Computed properties of Nb2MoAu2 (I4/mmm)

Nb2MoAu2 was derived from Nb2VAu2 (I4/mmm) by replacing V by Mo.

Our DFT code relaxed the cell in r2SCAN, with our DFT code's soft PAW datasets, plane waves to 500 eV, Gaussian smearing of 0.1 eV. A copy was also relaxed with the hybrid HSE06 (our DFT code).

Computing times, on virtual CPUs of a shared AMD EPYC server
Method | k-points | One run
r2SCAN (our DFT code) | 11×11×11 | 74 s on 1 CPU
LAK (VASP) | 11×11×11 | not given
r2SCAN-L (VASP) | 11×11×11 | not given
HSE06 (our DFT code) | 9×9×9 | 44 s on 8 CPUs
One run is the wall time to compute the 5-atom cell from scratch, at fixed geometry with those k-points, plus any analysis of its bands, orbitals and charges, which differs between methods.

The plasma energy is the unscreened one, from the bands' slopes on the Fermi surface, which was sampled on a fine grid of its own, and not on the k-mesh. It is not the plasmon's energy, which is shifted by transitions between bands. Among metals that have been measured, Drude fits to optical data mostly come within 10% of such values for simple and noble metals. They are up to about 40% lower for transition metals and their compounds, and lower still for strongly correlated ones. The mean over directions is a root mean square. Spin-orbit coupling can matter with Au: in tests on metals with 5d elements, it lowered the plasma energy by 5% typically and 17% at most. The resistivity is only the part that phonons cause in a perfect, ordered crystal, by the Boltzmann equation with harmonic phonons and no thermal expansion. In tests, half of 74 compounds measured 1.1 to 2 times r2SCAN's value, or 1.2 to 2.1 times PBEsol's, in part from their defects. A quarter measured more, carbides often several times as much, and a few about a third less than was computed. Spin-orbit coupling is left out, and can matter with Au: in tests with Ta, W, Re, Ir and Pt, leaving it out put the resistivity 4 to 36% low. The mean over directions is the inverse of the mean conductivity, and is near a polycrystal's value. HSE06 tends to make a metal's bands too wide and its moments too large, so a GGA is often nearer to measurement.

{"space_group": "I4/mmm (No. 139)", "abc_angstrom": [3.345, 3.345, 15.321], "angles": [90, 90, 90], "sites": [["Mo", "2a", 0, 0, 0], ["Nb", "4e", 0, 0, 0.4021], ["Au", "4e", 0, 0, 0.1984]]}

At 0 K, r2SCAN finds no imaginary vibration in a supercell of 320 atoms.

Method | Formation energy (eV/atom) | Volume per atom (Å³) | Resistivity from phonons at 300 K (mean over directions), in μΩ cm | Drude plasma energy (mean over directions), in eV
r2SCAN | −0.187 | 17.14 | 34.7 | 3.77
HSE06 | −0.185 | 16.96 | n/a | n/a

It has no band gap in r2SCAN. It has none in HSE06 either.